Computed properties of MgCuSb (P63mc)

The starting structure is a calculated one from the Open Quantum Materials Database.

Method
Our DFT code relaxed the cell in r2SCAN, with our DFT code's soft PAW datasets, plane waves to 500 eV, Gaussian smearing of 0.1 eV. That geometry also served for MS0 (VASP). A copy was also relaxed with PBEsol (our DFT code) and the machine-learned potential PET-OMat-S.

Computing times, on virtual CPUs of a shared AMD EPYC server
Method | k-points | One run
r2SCAN (our DFT code) | 11×11×6 | 2.2 min on 1 CPU
r2SCAN (VASP) | 11×11×6 | not given
PBEsol (our DFT code) | 11×11×6 | 83 s on 1 CPU
MS0 (VASP) | 11×11×6 | not given
r2SCAN+SOC (our DFT code) | 11×11×6 | 2.3 min on 2 CPUs
HSE06 (our DFT code) | 10×10×6 | 78 s on 8 CPUs
PET-OMat-S | n/a | under 1 s on 1 CPU
One run is the wall time to compute the 6-atom cell from scratch, at fixed geometry with those k-points, plus any analysis of its bands, orbitals and charges, which differs between methods.

MS0 is the first meta-GGA “made simple”. The density of states is a broadened average over interpolated bands, and can be 20% or more from the value at the Fermi level itself.

Structure
The crystal is hexagonal (P63mc). Its primitive cell in extended XYZ format, in Å:
6
Lattice="4.3384 0 0 -2.1692 3.7573 0 0 0 7.1811" pbc="T T T"
Mg 0 0 0.029
Mg 2.169 3.757 3.62
Cu 0 2.505 1.003
Cu 2.169 1.252 4.593
Sb 0 2.505 5.511
Sb 2.169 1.252 1.92

Properties
Property | Method and value
Formation energy (eV/atom) | r2SCAN gives −0.266, PBEsol gives −0.227, PET-OMat-S gives −0.199
Volume per atom (Å³) | r2SCAN gives 19.51, PBEsol gives 19.21, PET-OMat-S gives 19.99
Bulk modulus (GPa) | PBEsol gives 73, PET-OMat-S gives 64
Density of states at E_F (states/eV per atom) | r2SCAN gives 0.08, PBEsol gives 0.14, MS0 gives 0.14
Shear modulus (GPa) | PBEsol gives 34, PET-OMat-S gives 22
Debye temperature from elasticity (K) | PBEsol gives 295, PET-OMat-S gives 242
Highest phonon at Γ (cm⁻¹) | PBEsol gives 240, PET-OMat-S gives 220

It has no band gap in r2SCAN. It has none in HSE06 either. Local-orbital PBEsol in the program CP2K has no result, as it failed a test of convergence.

Stability
At 0 K, PBEsol finds no imaginary vibration at the zone centre.